Relaxed structures: Sr2Ir2AlSi

In Sr2Ir2AlSi, a fraction x of the Al atoms was replaced by Sn. Every composition used one cell of 12 atoms with 2 of these sites, and the atoms and the lattice relaxed.

Sr2Ir2AlSi (P4mm), relaxed in LAK (VASP):
{"group": "P4mm", "cell": {"a": 4.291, "c": 7.786}, "sites": [["Al", "1a", 0, 0, 0.4787], ["Ir", "2c", 0, 0.5, 0.3133], ["Si", "1b", 0.5, 0.5, 0.1712], ["Sr", "1a", 0, 0, 0.0051], ["Sr", "1b", 0.5, 0.5, 0.6404]]}

Sr2Ir2AlSi (P4mm), relaxed in mBEEF (VASP):
{"group": "P4mm", "cell": {"a": 4.223, "c": 7.964}, "sites": [["Al", "1a", 0, 0, 0.4744], ["Ir", "2c", 0, 0.5, 0.3136], ["Si", "1b", 0.5, 0.5, 0.1751], ["Sr", "1a", 0, 0, 0.0108], ["Sr", "1b", 0.5, 0.5, 0.6345]]}

Sr4Ir4AlSnSi2 (I4mm), relaxed in PBEsol (our DFT code):
{"group": "I4mm", "cell": {"a": 6.009, "c": 15.361}, "sites": [["Al", "2a", 0, 0, 0.7606], ["Ir", "8c", 0.2493, 0.2493, 0.846], ["Si", "4b", 0, 0.5, 0.4189], ["Sn", "2a", 0, 0, 0.2418], ["Sr", "2a", 0, 0, 0.499], ["Sr", "2a", 0, 0, 0.9989], ["Sr", "4b", 0, 0.5, 0.1779]]}

Sr4Ir4AlSnSi2 (I4mm), relaxed in LAK (VASP):
{"group": "I4mm", "cell": {"a": 6.112, "c": 15.571}, "sites": [["Al", "2a", 0, 0, 0.7628], ["Ir", "8c", 0.2486, 0.2486, 0.8459], ["Si", "4b", 0, 0.5, 0.4169], ["Sn", "2a", 0, 0, 0.2438], ["Sr", "2a", 0, 0, 0.4986], ["Sr", "2a", 0, 0, 0.9981], ["Sr", "4b", 0, 0.5, 0.1786]]}

Sr4Ir4AlSnSi2 (I4mm), relaxed in mBEEF (VASP):
{"group": "I4mm", "cell": {"a": 5.972, "c": 16.569}, "sites": [["Al", "2a", 0, 0, 0.7672], ["Ir", "8c", 0.248, 0.248, 0.8452], ["Si", "4b", 0, 0.5, 0.4118], ["Sn", "2a", 0, 0, 0.2521], ["Sr", "2a", 0, 0, 0.4928], ["Sr", "2a", 0, 0, 0.9935], ["Sr", "4b", 0, 0.5, 0.184]]}

Sr4Ir4AlSnSi2 (I4mm), relaxed in HSE06 (our DFT code):
{"group": "I4mm", "cell": {"a": 6.018, "c": 16.004}, "sites": [["Al", "2a", 0, 0, 0.766], ["Ir", "8c", 0.2493, 0.2493, 0.8458], ["Si", "4b", 0, 0.5, 0.4137], ["Sn", "2a", 0, 0, 0.2469], ["Sr", "2a", 0, 0, 0.4962], ["Sr", "2a", 0, 0, 0.9961], ["Sr", "4b", 0, 0.5, 0.1811]]}

Sr2Ir2SnSi (P4mm), relaxed in r2SCAN (our DFT code):
{"group": "P4mm", "cell": {"a": 4.303, "c": 7.773}, "sites": [["Ir", "2c", 0, 0.5, 0.3028], ["Si", "1b", 0.5, 0.5, 0.1606], ["Sn", "1a", 0, 0, 0.509], ["Sr", "1a", 0, 0, 0.0022], ["Sr", "1b", 0.5, 0.5, 0.6447]]}

Sr2Ir2SnSi (P4mm), relaxed in PBEsol (our DFT code):
{"group": "P4mm", "cell": {"a": 4.265, "c": 7.677}, "sites": [["Ir", "2c", 0, 0.5, 0.3024], ["Si", "1b", 0.5, 0.5, 0.1565], ["Sn", "1a", 0, 0, 0.5124], ["Sr", "1a", 0, 0, 0.9997], ["Sr", "1b", 0.5, 0.5, 0.6486]]}

Sr2Ir2SnSi (P4mm), relaxed in mBEEF (VASP) (doubtful: it relaxed to a cell whose proportions differ from the given one's by over 8%):
{"group": "P4mm", "cell": {"a": 4.205, "c": 8.712}, "sites": [["Ir", "2c", 0, 0.5, 0.3043], ["Si", "1b", 0.5, 0.5, 0.1773], ["Sn", "1a", 0, 0, 0.4849], ["Sr", "1a", 0, 0, 0.0175], ["Sr", "1b", 0.5, 0.5, 0.6336]]}

Sr2Ir2SnSi (P4mm), relaxed in HSE06 (our DFT code) (doubtful: it relaxed to a cell whose proportions differ from the given one's by over 8%):
{"group": "P4mm", "cell": {"a": 4.233, "c": 8.49}, "sites": [["Ir", "2c", 0, 0.5, 0.3031], ["Si", "1b", 0.5, 0.5, 0.1749], ["Sn", "1a", 0, 0, 0.4902], ["Sr", "1a", 0, 0, 0.0122], ["Sr", "1b", 0.5, 0.5, 0.6385]]}
